Relaxed structures: CdS

Superlattices of CdS and HgS were built with (001) interfaces. Each has n planes of Cd and then n of Hg, and n was varied. Each stands free: its atoms and lattice relaxed, so the two kinds of layer share one in-plane lattice. The two pure crystals are given unstrained, in the same structure.

CdHgS2 (P-4m2), 1 + 1 superlattice, relaxed in r2SCAN:
{"group": "P-4m2", "cell": {"a": 4.182, "c": 5.881}, "sites": [["Cd", "1c", 0.5, 0.5, 0.5], ["Hg", "1a", 0, 0, 0], ["S", "2g", 0, 0.5, 0.7466]]}

CdHgS2 (P-4m2), 1 + 1 superlattice, relaxed in PBEsol:
{"group": "P-4m2", "cell": {"a": 4.144, "c": 5.829}, "sites": [["Cd", "1c", 0.5, 0.5, 0.5], ["Hg", "1a", 0, 0, 0], ["S", "2g", 0, 0.5, 0.7469]]}

CdHgS2 (P-4m2), 2 + 2 superlattice, relaxed in r2SCAN:
{"group": "P-4m2", "cell": {"a": 4.178, "c": 11.78}, "sites": [["Cd", "2g", 0, 0.5, 0.6237], ["Hg", "2g", 0, 0.5, 0.1263], ["S", "1a", 0, 0, 0], ["S", "1d", 0, 0, 0.5], ["S", "2f", 0.5, 0.5, 0.253]]}

CdHgS2 (P-4m2), 2 + 2 superlattice, relaxed in PBEsol:
{"group": "P-4m2", "cell": {"a": 4.141, "c": 11.673}, "sites": [["Cd", "2g", 0, 0.5, 0.6237], ["Hg", "2g", 0, 0.5, 0.1264], ["S", "1a", 0, 0, 0], ["S", "1d", 0, 0, 0.5], ["S", "2f", 0.5, 0.5, 0.2529]]}

CdHgS2 (P-4m2), 3 + 3 superlattice, relaxed in r2SCAN:
{"group": "P-4m2", "cell": {"a": 4.177, "c": 17.686}, "sites": [["Cd", "1d", 0, 0, 0.5], ["Cd", "2f", 0.5, 0.5, 0.3351], ["Hg", "1b", 0.5, 0.5, 0], ["Hg", "2e", 0, 0, 0.1685], ["S", "2g", 0, 0.5, 0.0843], ["S", "2g", 0, 0.5, 0.4175], ["S", "2g", 0, 0.5, 0.7471]]}

CdHgS2 (P-4m2), 3 + 3 superlattice, relaxed in PBEsol:
{"group": "P-4m2", "cell": {"a": 4.139, "c": 17.524}, "sites": [["Cd", "1d", 0, 0, 0.5], ["Cd", "2f", 0.5, 0.5, 0.3351], ["Hg", "1b", 0.5, 0.5, 0], ["Hg", "2e", 0, 0, 0.1685], ["S", "2g", 0, 0.5, 0.0843], ["S", "2g", 0, 0.5, 0.4175], ["S", "2g", 0, 0.5, 0.7472]]}

CdHgS2 (P-4m2), 4 + 4 superlattice, relaxed in r2SCAN:
{"group": "P-4m2", "cell": {"a": 4.177, "c": 23.583}, "sites": [["Cd", "2g", 0, 0.5, 0.4381], ["Cd", "2g", 0, 0.5, 0.6856], ["Hg", "2g", 0, 0.5, 0.1895], ["Hg", "2g", 0, 0.5, 0.9368], ["S", "1b", 0.5, 0.5, 0], ["S", "1c", 0.5, 0.5, 0.5], ["S", "2e", 0, 0, 0.1264], ["S", "2e", 0, 0, 0.3763], ["S", "2f", 0.5, 0.5, 0.2529]]}

CdHgS2 (P-4m2), 4 + 4 superlattice, relaxed in PBEsol:
{"group": "P-4m2", "cell": {"a": 4.139, "c": 23.366}, "sites": [["Cd", "2g", 0, 0.5, 0.4382], ["Cd", "2g", 0, 0.5, 0.6855], ["Hg", "2g", 0, 0.5, 0.1896], ["Hg", "2g", 0, 0.5, 0.9368], ["S", "1b", 0.5, 0.5, 0], ["S", "1c", 0.5, 0.5, 0.5], ["S", "2e", 0, 0, 0.1264], ["S", "2e", 0, 0, 0.3763], ["S", "2f", 0.5, 0.5, 0.2528]]}
